Relaxed structures: LiH2OCl

In LiH2OCl, every Li atom was replaced by K, Cu or Ag. Each began in the structure of LiH2OCl, and the atoms and the lattice relaxed within its symmetry.

LiH2OCl (Pmma), relaxed in PBEsol (VASP):
{"group": "Pmma", "cell": {"a": 5.799, "b": 3.816, "c": 4.911}, "sites": [["Cl", "2f", 0.25, 0.5, 0.7677], ["H", "4k", 0.25, 0.2019, 0.4082], ["Li", "2a", 0, 0, 0], ["O", "2e", 0.25, 0, 0.2793]]}

LiH2OCl (Pmma), relaxed in WC (GPAW):
{"group": "Pmma", "cell": {"a": 5.878, "b": 3.815, "c": 4.953}, "sites": [["Cl", "2f", 0.25, 0.5, 0.7713], ["H", "4k", 0.25, 0.2009, 0.4112], ["Li", "2a", 0, 0, 0], ["O", "2e", 0.25, 0, 0.2835]]}

LiH2OCl (Pmma), relaxed in r2SCAN (VASP):
{"group": "Pmma", "cell": {"a": 5.766, "b": 3.807, "c": 5.006}, "sites": [["Cl", "2f", 0.25, 0.5, 0.7726], ["H", "4k", 0.25, 0.1998, 0.4018], ["Li", "2a", 0, 0, 0], ["O", "2e", 0.25, 0, 0.2783]]}

LiH2OCl (Pmma), relaxed in TM (VASP):
{"group": "Pmma", "cell": {"a": 5.681, "b": 3.747, "c": 5.059}, "sites": [["Cl", "2f", 0.25, 0.5, 0.7803], ["H", "4k", 0.25, 0.2035, 0.4029], ["Li", "2a", 0, 0, 0], ["O", "2e", 0.25, 0, 0.2798]]}

LiH2OCl (Pmma), relaxed in HSE06 (VASP):
{"group": "Pmma", "cell": {"a": 5.866, "b": 3.852, "c": 5.014}, "sites": [["Cl", "2f", 0.25, 0.5, 0.7698], ["H", "4k", 0.25, 0.1973, 0.3981], ["Li", "2a", 0, 0, 0], ["O", "2e", 0.25, 0, 0.2757]]}

LiH2OCl (Pmma), relaxed in LDA (SIESTA):
{"group": "Pmma", "cell": {"a": 5.63, "b": 3.724, "c": 4.837}, "sites": [["Cl", "2f", 0.25, 0.5, 0.7688], ["H", "4k", 0.25, 0.2087, 0.4173], ["Li", "2a", 0, 0, 0], ["O", "2e", 0.25, 0, 0.2834]]}

KH2OCl (Pmma), relaxed in PBEsol (VASP):
{"group": "Pmma", "cell": {"a": 7.886, "b": 4.362, "c": 5.252}, "sites": [["Cl", "2f", 0.25, 0.5, 0.7795], ["H", "4k", 0.25, 0.1787, 0.4762], ["K", "2a", 0, 0, 0], ["O", "2e", 0.25, 0, 0.3585]]}

KH2OCl (Pmma), relaxed in r2SCAN (VASP):
{"group": "Pmma", "cell": {"a": 7.873, "b": 4.392, "c": 5.326}, "sites": [["Cl", "2f", 0.25, 0.5, 0.7862], ["H", "4k", 0.25, 0.1751, 0.4732], ["K", "2a", 0, 0, 0], ["O", "2e", 0.25, 0, 0.3596]]}

KH2OCl (Pmma), relaxed in TM (VASP):
{"group": "Pmma", "cell": {"a": 7.818, "b": 4.378, "c": 5.307}, "sites": [["Cl", "2f", 0.25, 0.5, 0.798], ["H", "4k", 0.25, 0.176, 0.476], ["K", "2a", 0, 0, 0], ["O", "2e", 0.25, 0, 0.3607]]}

KH2OCl (Pmma), relaxed in HSE06 (VASP):
{"group": "Pmma", "cell": {"a": 7.964, "b": 4.407, "c": 5.424}, "sites": [["Cl", "2f", 0.25, 0.5, 0.7804], ["H", "4k", 0.25, 0.174, 0.4682], ["K", "2a", 0, 0, 0], ["O", "2e", 0.25, 0, 0.3571]]}

CuH2OCl (Pmma), unstable to distortion according to a learned potential, relaxed in PBEsol (VASP):
{"group": "Pmma", "cell": {"a": 5.641, "b": 4.12, "c": 4.76}, "sites": [["Cl", "2f", 0.25, 0.5, 0.7513], ["Cu", "2a", 0, 0, 0], ["H", "4k", 0.25, 0.1938, 0.4279], ["O", "2e", 0.25, 0, 0.2962]]}

CuH2OCl (Pmma), unstable to distortion according to a learned potential, relaxed in r2SCAN (VASP):
{"group": "Pmma", "cell": {"a": 5.619, "b": 4.063, "c": 4.967}, "sites": [["Cl", "2f", 0.25, 0.5, 0.7668], ["Cu", "2a", 0, 0, 0], ["H", "4k", 0.25, 0.1919, 0.427], ["O", "2e", 0.25, 0, 0.3045]]}

CuH2OCl (Pmma), unstable to distortion according to a learned potential, relaxed in HSE06 (VASP) (doubtful: it relaxed to a cell whose proportions differ from the given one's by over 8%):
{"group": "Pmma", "cell": {"a": 5.97, "b": 4.009, "c": 5.001}, "sites": [["Cl", "2f", 0.25, 0.5, 0.7698], ["Cu", "2a", 0, 0, 0], ["H", "4k", 0.25, 0.1924, 0.4196], ["O", "2e", 0.25, 0, 0.2981]]}

AgH2OCl (Pmma), relaxed in PBEsol (VASP):
{"group": "Pmma", "cell": {"a": 6.103, "b": 4.041, "c": 5.368}, "sites": [["Ag", "2a", 0, 0, 0], ["Cl", "2f", 0.25, 0.5, 0.8], ["H", "4k", 0.25, 0.1925, 0.4716], ["O", "2e", 0.25, 0, 0.3569]]}

AgH2OCl (Pmma), relaxed in WC (GPAW):
{"group": "Pmma", "cell": {"a": 6.149, "b": 4.036, "c": 5.402}, "sites": [["Ag", "2a", 0, 0, 0], ["Cl", "2f", 0.25, 0.5, 0.8037], ["H", "4k", 0.25, 0.1917, 0.4727], ["O", "2e", 0.25, 0, 0.3586]]}

AgH2OCl (Pmma), relaxed in TM (VASP) (doubtful: it relaxed to a cell whose proportions differ from the given one's by over 8%):
{"group": "Pmma", "cell": {"a": 5.829, "b": 4.091, "c": 5.657}, "sites": [["Ag", "2a", 0, 0, 0], ["Cl", "2f", 0.25, 0.5, 0.7967], ["H", "4k", 0.25, 0.1886, 0.4665], ["O", "2e", 0.25, 0, 0.3592]]}

AgH2OCl (Pmma), relaxed in HSE06 (VASP) (doubtful: it relaxed to a cell whose proportions differ from the given one's by over 8%):
{"group": "Pmma", "cell": {"a": 6.614, "b": 4.027, "c": 5.477}, "sites": [["Ag", "2a", 0, 0, 0], ["Cl", "2f", 0.25, 0.5, 0.8082], ["H", "4k", 0.25, 0.1894, 0.4625], ["O", "2e", 0.25, 0, 0.3524]]}

AgH2OCl (Pmma), relaxed in LDA (SIESTA):
{"group": "Pmma", "cell": {"a": 5.918, "b": 4.048, "c": 5.204}, "sites": [["Ag", "2a", 0, 0, 0], ["Cl", "2f", 0.25, 0.5, 0.7868], ["H", "4k", 0.25, 0.1958, 0.4752], ["O", "2e", 0.25, 0, 0.3552]]}
